Computed properties of CuAlTe2 (P3m1)

The starting structure is that of ZnO (P6_3mc), with Zn replaced by equal parts of Cu and Al and O replaced by Te in one ordered arrangement.

Method
The geometry is from PBEsol (VASP, 500 eV cutoff) under symmetry constraints. Values from the machine-learned potential SevenNet-0 and SCAN (VASP) follow a separate relaxation.

Computing times, on virtual CPUs of a shared server
Method | k-points | One run
PBEsol (VASP) | 8×8×4 | 45 s on 1 CPU
SCAN (VASP) | 8×8×4 | 2.7 min on 2 CPUs
HSE06+D3(BJ) (VASP) | 5×5×3 | 6 min on 2 CPUs
SevenNet-0 | n/a | under 1 s on 1 CPU
One run is the wall time to compute the 4-atom cell from scratch, at fixed geometry with those k-points, plus any analysis of its bands, orbitals and charges, which differs between methods.

Structure
The crystal is trigonal (P3m1). Its primitive cell in extended XYZ format, in Å:
4
Lattice="4.2364 0 0 -2.1182 3.6688 0 0 0 6.9632" pbc="T T T"
Al 0 0 3.681
Cu 2.118 1.223 6.829
Te 0 0 6.23
Te 2.118 1.223 2.482

Al has 4 Te at 2.55 to 2.72 Å; Cu has 4 Te at 2.52 to 2.62 Å.

Properties
Method | Formation energy (eV/atom) | Bulk modulus (GPa)
PBEsol | −0.215 | 55
SevenNet-0 | −0.326 | 48
SCAN | −0.293 | n/a

Experiment
A sample of this composition has been made, with a cell that fits I-42d (quoted by Xiong et al., 2025).

Stability
At 0 K, PBEsol finds no imaginary vibration at the zone centre.